Relaxed structures: SbB3N4

In SbB3N4, every B atom was replaced by Al, P or Ga. Each began in the structure of SbB3N4, and the atoms and the lattice relaxed within its symmetry.

SbAl3N4 (Cm), relaxed in PBEsol (VASP):
{"group": "Cm", "cell": {"a": 10.793, "b": 3.142, "c": 7.227, "beta": 112.42}, "sites": [["Al", "2a", 0.243, 0, 0.7043], ["Al", "2a", 0.4821, 0.5, 0.0414], ["Al", "2a", 0.4823, 0, 0.6545], ["N", "2a", 0.0664, 0, 0.6631], ["N", "2a", 0.0694, 0.5, 0.1325], ["N", "2a", 0.2971, 0, 0.4706], ["N", "2a", 0.3368, 0.5, 0.8132], ["Sb", "2a", 0.2729, 0.5, 0.2704]]}

SbP3N4 (Cm), unstable to distortion according to a learned potential, relaxed in PBEsol (VASP):
{"group": "Cm", "cell": {"a": 10.256, "b": 2.77, "c": 9.037, "beta": 111.0}, "sites": [["N", "2a", 0.0058, 0.5, 0.952], ["N", "2a", 0.1454, 0.5, 0.4144], ["N", "2a", 0.1943, 0, 0.1778], ["N", "2a", 0.4042, 0.5, 0.3846], ["P", "2a", 0.0929, 0, 0.9689], ["P", "2a", 0.2304, 0.5, 0.2973], ["P", "2a", 0.4758, 0, 0.3033], ["Sb", "2a", 0.2012, 0, 0.7518]]}

SbGa3N4 (Cm), relaxed in r2SCAN (VASP):
{"group": "Cm", "cell": {"a": 11.23, "b": 3.224, "c": 7.49, "beta": 113.23}, "sites": [["Ga", "2a", 0.2539, 0, 0.7154], ["Ga", "2a", 0.4796, 0.5, 0.0526], ["Ga", "2a", 0.4898, 0, 0.6019], ["N", "2a", 0.0621, 0.5, 0.1669], ["N", "2a", 0.0719, 0, 0.6411], ["N", "2a", 0.2996, 0, 0.4699], ["N", "2a", 0.3349, 0.5, 0.8297], ["Sb", "2a", 0.2583, 0.5, 0.2725]]}

SbGa3N4 (Cm), relaxed in PBEsol (VASP):
{"group": "Cm", "cell": {"a": 11.182, "b": 3.217, "c": 7.371, "beta": 112.51}, "sites": [["Ga", "2a", 0.2522, 0, 0.7186], ["Ga", "2a", 0.4825, 0.5, 0.0476], ["Ga", "2a", 0.4882, 0, 0.6033], ["N", "2a", 0.0641, 0.5, 0.1609], ["N", "2a", 0.0707, 0, 0.6453], ["N", "2a", 0.2992, 0, 0.4711], ["N", "2a", 0.3321, 0.5, 0.8338], ["Sb", "2a", 0.2611, 0.5, 0.2695]]}
